Relaxed structures: In3Cu5O4

In In3Cu5O4, every Cu atom was replaced by Li, Na or Ag. Each began in the structure of In3Cu5O4, and the atoms and the lattice relaxed within its symmetry.

In3Cu5O4 (C2/m), unstable to distortion according to a learned potential, relaxed in PBEsol (our DFT code):
{"group": "C2/m", "cell": {"a": 10.746, "b": 6.505, "c": 5.71, "beta": 108.36}, "sites": [["Cu", "2b", 0, 0.5, 0], ["Cu", "2c", 0, 0, 0.5], ["Cu", "2d", 0, 0.5, 0.5], ["Cu", "4f", 0.25, 0.25, 0.5], ["In", "2a", 0, 0, 0], ["In", "4e", 0.25, 0.25, 0], ["O", "4i", 0.1059, 0.5, 0.8104], ["O", "4i", 0.1744, 0, 0.5259]]}

In3Cu5O4 (C2/m), unstable to distortion according to a learned potential, relaxed in r2SCAN (our DFT code):
{"group": "C2/m", "cell": {"a": 10.567, "b": 6.688, "c": 5.821, "beta": 110.67}, "sites": [["Cu", "2b", 0, 0.5, 0], ["Cu", "2c", 0, 0, 0.5], ["Cu", "2d", 0, 0.5, 0.5], ["Cu", "4f", 0.25, 0.25, 0.5], ["In", "2a", 0, 0, 0], ["In", "4e", 0.25, 0.25, 0], ["O", "4i", 0.1067, 0.5, 0.8161], ["O", "4i", 0.1754, 0, 0.5083]]}

In3Cu5O4 (C2/m), unstable to distortion according to a learned potential, relaxed in vdW-DF-cx (SIESTA):
{"group": "C2/m", "cell": {"a": 10.484, "b": 6.482, "c": 5.735, "beta": 104.8}, "sites": [["Cu", "2b", 0, 0.5, 0], ["Cu", "2c", 0, 0, 0.5], ["Cu", "2d", 0, 0.5, 0.5], ["Cu", "4f", 0.25, 0.25, 0.5], ["In", "2a", 0, 0, 0], ["In", "4e", 0.25, 0.25, 0], ["O", "4i", 0.1118, 0.5, 0.7979], ["O", "4i", 0.1841, 0, 0.5937]]}

In3Li5O4 (C2/m), unstable to distortion according to a learned potential, relaxed in PBEsol (our DFT code):
{"group": "C2/m", "cell": {"a": 10.218, "b": 6.302, "c": 6.066, "beta": 116.4}, "sites": [["In", "2a", 0, 0, 0], ["In", "4e", 0.25, 0.25, 0], ["Li", "2b", 0, 0.5, 0], ["Li", "2c", 0, 0, 0.5], ["Li", "2d", 0, 0.5, 0.5], ["Li", "4f", 0.25, 0.25, 0.5], ["O", "4i", 0.1028, 0.5, 0.8117], ["O", "4i", 0.2026, 0, 0.6313]]}

In3Li5O4 (C2/m), unstable to distortion according to a learned potential, relaxed in vdW-DF-cx (SIESTA):
{"group": "C2/m", "cell": {"a": 10.336, "b": 6.366, "c": 6.161, "beta": 115.9}, "sites": [["In", "2a", 0, 0, 0], ["In", "4e", 0.25, 0.25, 0], ["Li", "2b", 0, 0.5, 0], ["Li", "2c", 0, 0, 0.5], ["Li", "2d", 0, 0.5, 0.5], ["Li", "4f", 0.25, 0.25, 0.5], ["O", "4i", 0.1022, 0.5, 0.8103], ["O", "4i", 0.2046, 0, 0.6402]]}

In3Na5O4 (C2/m), unstable to distortion according to a learned potential, relaxed in PBEsol (our DFT code):
{"group": "C2/m", "cell": {"a": 11.632, "b": 6.402, "c": 6.458, "beta": 120.78}, "sites": [["In", "2a", 0, 0, 0], ["In", "4e", 0.25, 0.25, 0], ["Na", "2b", 0, 0.5, 0], ["Na", "2c", 0, 0, 0.5], ["Na", "2d", 0, 0.5, 0.5], ["Na", "4f", 0.25, 0.25, 0.5], ["O", "4i", 0.2164, 0.5, 0.7417], ["O", "4i", 0.2493, 0.5, 0.2266]]}

In3Na5O4 (C2/m), unstable to distortion according to a learned potential, relaxed in vdW-DF-cx (SIESTA):
{"group": "C2/m", "cell": {"a": 11.7, "b": 6.498, "c": 6.529, "beta": 121.06}, "sites": [["In", "2a", 0, 0, 0], ["In", "4e", 0.25, 0.25, 0], ["Na", "2b", 0, 0.5, 0], ["Na", "2c", 0, 0, 0.5], ["Na", "2d", 0, 0.5, 0.5], ["Na", "4f", 0.25, 0.25, 0.5], ["O", "4i", 0.217, 0.5, 0.7397], ["O", "4i", 0.2493, 0.5, 0.2294]]}

In3Ag5O4 (C2/m), unstable to distortion according to a learned potential, relaxed in PBEsol (our DFT code):
{"group": "C2/m", "cell": {"a": 10.485, "b": 6.241, "c": 7.596, "beta": 117.16}, "sites": [["Ag", "2b", 0, 0.5, 0], ["Ag", "2c", 0, 0, 0.5], ["Ag", "2d", 0, 0.5, 0.5], ["Ag", "4e", 0.25, 0.25, 0], ["In", "2a", 0, 0, 0], ["In", "4f", 0.25, 0.25, 0.5], ["O", "4i", 0.1119, 0.5, 0.3303], ["O", "4i", 0.1119, 0, 0.3337]]}
